Relaxed structures: Au2Zn2Al

One point defect at a time was put into Au2Zn2Al: Zn vacancy (12-fold site); Al-on-Zn antisite (12-fold site). The perfect cell has 30 atoms. Its lattice was held, and the atoms relaxed.

A neutral Zn vacancy (12-fold site) in Au2Zn2Al (P2/c), 30-atom cell, relaxed in r2SCAN (our DFT code):
29
Lattice="4.3896 -4.4154 0 0 0 -9.0178 8.683 4.3181 0" pbc="T T T"
Au 8.701 -0.024 -8.913
Au 8.697 4.277 -8.913
Au 4.358 -0.032 -8.756
Al 4.372 -2.275 -7.389
Al 8.733 -2.205 -7.389
Zn 10.894 -0.081 -7.394
Al 8.699 2.127 -7.398
Zn 2.15 -0.025 -7.317
Zn 6.565 -0.04 -7.317
Au 10.887 2.079 -5.963
Au 6.511 2.174 -5.963
Au 6.552 -2.24 -5.946
Zn 4.374 -2.246 -4.483
Zn 8.731 -2.234 -4.483
Zn 10.894 -0.081 -4.471
Zn 2.136 -0.046 -4.51
Zn 6.579 -0.019 -4.51
Zn 8.699 2.127 -4.496
Au 4.358 -0.032 -3.08
Au 8.713 -0.009 -2.995
Au 8.685 4.262 -2.995
Zn 4.312 -2.208 -1.656
Zn 4.403 2.143 -1.656
Al 10.894 -0.081 -1.625
Al 2.194 -0.043 -1.65
Al 6.521 -0.022 -1.65
Au 6.552 -2.24 -0.218
Au 6.631 2.14 -0.224
Au 10.767 2.113 -0.224

A neutral Zn vacancy (12-fold site) in Au2Zn2Al (P2/c), 30-atom cell, relaxed in PBEsol (our DFT code):
29
Lattice="4.3705 -4.3937 0 0 0 -8.981 8.6443 4.296 0" pbc="T T T"
Au 8.67 0 -8.917
Au 8.651 4.231 -8.917
Au 4.338 -0.033 -8.747
Al 4.344 -2.279 -7.373
Al 8.703 -2.18 -7.373
Zn 10.846 -0.081 -7.363
Al 8.66 2.115 -7.358
Zn 2.13 -0.031 -7.3
Zn 6.547 -0.034 -7.3
Au 6.523 -2.229 -5.94
Au 10.844 2.069 -5.928
Au 6.477 2.162 -5.928
Zn 4.366 -2.26 -4.455
Zn 8.681 -2.199 -4.455
Zn 2.115 -0.034 -4.503
Zn 6.561 -0.031 -4.503
Zn 8.66 2.115 -4.468
Zn 10.846 -0.081 -4.449
Au 4.338 -0.033 -3.094
Au 8.673 0.002 -2.968
Au 8.648 4.229 -2.968
Zn 4.313 -2.193 -1.653
Zn 4.364 2.128 -1.653
Al 10.846 -0.081 -1.612
Al 2.195 -0.038 -1.639
Al 6.481 -0.027 -1.639
Au 6.523 -2.229 -0.17
Au 6.574 2.125 -0.182
Au 10.747 2.106 -0.182

A neutral Zn vacancy (12-fold site) in Au2Zn2Al (P2/c), 30-atom cell, relaxed in BEEF-vdW (VASP):
29
Lattice="4.4639 -4.5188 0 0 0 -9.2249 8.8537 4.4429 0" pbc="T T T"
Au 0.019 -0.012 -9.072
Au 8.86 -0.039 -9.072
Au 4.439 -0.025 -8.932
Al 4.451 -2.312 -7.573
Al 8.891 -2.257 -7.573
Zn 11.098 -0.063 -7.561
Al 8.866 2.196 -7.59
Zn 2.197 -0.022 -7.472
Zn 6.682 -0.029 -7.472
Au 6.671 -2.285 -6.085
Au 11.092 2.149 -6.117
Au 6.64 2.243 -6.117
Zn 4.445 -2.29 -4.585
Zn 8.897 -2.279 -4.585
Zn 11.098 -0.063 -4.562
Zn 2.172 -0.045 -4.605
Zn 6.707 -0.006 -4.605
Zn 8.866 2.196 -4.588
Au 4.439 -0.025 -3.135
Au 8.872 0.022 -3.035
Au 8.86 4.37 -3.035
Zn 4.345 -2.254 -1.694
Al 11.098 -0.063 -1.651
Al 2.242 -0.034 -1.667
Al 6.636 -0.017 -1.667
Zn 4.534 2.203 -1.694
Au 6.671 -2.285 -0.28
Au 6.844 2.21 -0.313
Au 10.888 2.182 -0.313

A neutral Al-on-Zn antisite (12-fold site) in Au2Zn2Al (P2/c), 30-atom cell, relaxed in r2SCAN (our DFT code):
30
Lattice="4.3896 -4.4154 0 0 0 -9.0178 8.683 4.3181 0" pbc="T T T"
Au 4.386 -4.373 -8.77
Au 8.718 -0.107 -8.77
Au 4.358 -0.032 -8.845
Al 8.699 2.127 -7.355
Al 4.375 -2.186 -7.343
Zn 10.894 -0.081 -7.31
Zn 2.201 -0.016 -7.324
Zn 6.514 -0.049 -7.324
Al 4.341 2.121 -7.343
Au 2.199 -2.204 -5.964
Au 6.552 -2.24 -5.957
Au 6.516 2.139 -5.964
Zn 4.373 -2.232 -4.488
Zn 8.732 -2.248 -4.488
Zn 6.531 -0.052 -4.522
Zn 10.894 -0.081 -4.525
Zn 2.185 -0.013 -4.522
Zn 8.699 2.127 -4.528
Au 4.358 -0.032 -3.048
Au 8.713 -0.034 -3.048
Au 8.685 4.288 -3.048
Zn 4.362 -2.24 -1.702
Zn 8.743 -2.24 -1.702
Al 6.532 -0.073 -1.661
Al 10.894 -0.081 -1.664
Al 2.183 0.009 -1.661
Al 8.699 2.127 -1.696
Au 6.552 -2.24 -0.21
Au 6.574 2.138 -0.243
Au 10.824 2.115 -0.243

A neutral Al-on-Zn antisite (12-fold site) in Au2Zn2Al (P2/c), 30-atom cell, relaxed in PBEsol (our DFT code):
30
Lattice="4.3705 -4.3937 0 0 0 -8.981 8.6443 4.296 0" pbc="T T T"
Au 4.371 -4.357 -8.77
Au 8.676 -0.101 -8.77
Au 4.338 -0.033 -8.846
Al 4.351 -2.176 -7.321
Zn 10.846 -0.081 -7.295
Zn 2.194 -0.021 -7.302
Zn 6.483 -0.044 -7.302
Al 4.325 2.111 -7.321
Al 8.66 2.115 -7.324
Au 2.192 -2.196 -5.934
Au 6.523 -2.229 -5.938
Au 6.485 2.13 -5.934
Zn 4.359 -2.216 -4.465
Zn 8.688 -2.242 -4.465
Zn 6.5 -0.054 -4.511
Zn 10.846 -0.081 -4.51
Zn 2.176 -0.011 -4.511
Zn 8.66 2.115 -4.506
Au 4.338 -0.033 -3.035
Au 8.674 -0.038 -3.041
Au 8.647 4.269 -3.041
Zn 4.346 -2.229 -1.683
Zn 8.701 -2.229 -1.683
Al 8.66 2.115 -1.682
Al 6.503 -0.082 -1.648
Al 10.846 -0.081 -1.65
Al 2.173 0.016 -1.648
Au 6.523 -2.229 -0.161
Au 6.539 2.125 -0.208
Au 10.782 2.105 -0.208

A neutral Al-on-Zn antisite (12-fold site) in Au2Zn2Al (P2/c), 30-atom cell, relaxed in BEEF-vdW (VASP):
30
Lattice="4.4639 -4.5188 0 0 0 -9.2249 8.8537 4.4429 0" pbc="T T T"
Au 4.439 -0.025 -9.018
Au 4.464 -4.474 -8.943
Au 8.878 -0.096 -8.943
Al 4.458 -2.236 -7.53
Zn 11.098 -0.063 -7.472
Zn 2.244 -0.006 -7.485
Zn 6.634 -0.045 -7.485
Al 4.421 2.185 -7.53
Al 8.866 2.196 -7.545
Au 2.238 -2.254 -6.115
Au 6.671 -2.285 -6.093
Au 6.64 2.203 -6.115
Zn 4.447 -2.291 -4.593
Zn 8.895 -2.278 -4.593
Zn 11.098 -0.063 -4.623
Zn 2.218 -0.014 -4.618
Zn 6.66 -0.036 -4.618
Zn 8.866 2.196 -4.641
Au 4.439 -0.025 -3.116
Au 8.88 -0.003 -3.098
Au 8.852 4.395 -3.098
Zn 4.429 -2.289 -1.749
Zn 8.913 -2.28 -1.749
Al 6.651 -0.056 -1.686
Al 11.098 -0.063 -1.68
Al 2.228 0.005 -1.686
Al 8.866 2.196 -1.73
Au 6.671 -2.285 -0.262
Au 6.714 2.205 -0.281
Au 11.018 2.187 -0.281
